Relaxed structures: ZrTiSe4

Biaxial strain was applied to ZrTiSe4 in the (001) plane. Positive strain is tensile. The atoms and the rest of the lattice relaxed, so that the only stress is the imposed one.

ZrTiSe4 (I-4m2), +1.5% biaxial strain in the (001) plane, relaxed in LDA (VASP):
{"group": "I-4m2", "cell": {"a": 5.221, "c": 10.217}, "sites": [["Se", "4e", 0, 0, 0.2563], ["Se", "4f", 0, 0.5, 0.5053], ["Ti", "2d", 0, 0.5, 0.75], ["Zr", "2a", 0, 0, 0]]}

ZrTiSe4 (I-4m2), +3% biaxial strain in the (001) plane, relaxed in LDA (VASP):
{"group": "I-4m2", "cell": {"a": 5.298, "c": 10.1}, "sites": [["Se", "4e", 0, 0, 0.2581], ["Se", "4f", 0, 0.5, 0.5036], ["Ti", "2d", 0, 0.5, 0.75], ["Zr", "2a", 0, 0, 0]]}

ZrTiSe4 (I-4m2), +4.5% biaxial strain in the (001) plane, relaxed in LDA (VASP):
{"group": "I-4m2", "cell": {"a": 5.375, "c": 9.977}, "sites": [["Se", "4e", 0, 0, 0.2603], ["Se", "4f", 0, 0.5, 0.5018], ["Ti", "2d", 0, 0.5, 0.75], ["Zr", "2a", 0, 0, 0]]}

ZrTiSe4 (I-4m2), +4.5% biaxial strain in the (001) plane, other dimensions held, relaxed in LDA (VASP):
{"group": "I-4m2", "cell": {"a": 5.375, "c": 10.32}, "sites": [["Se", "4e", 0, 0, 0.2528], ["Se", "4f", 0, 0.5, 0.509], ["Ti", "2d", 0, 0.5, 0.75], ["Zr", "2a", 0, 0, 0]]}
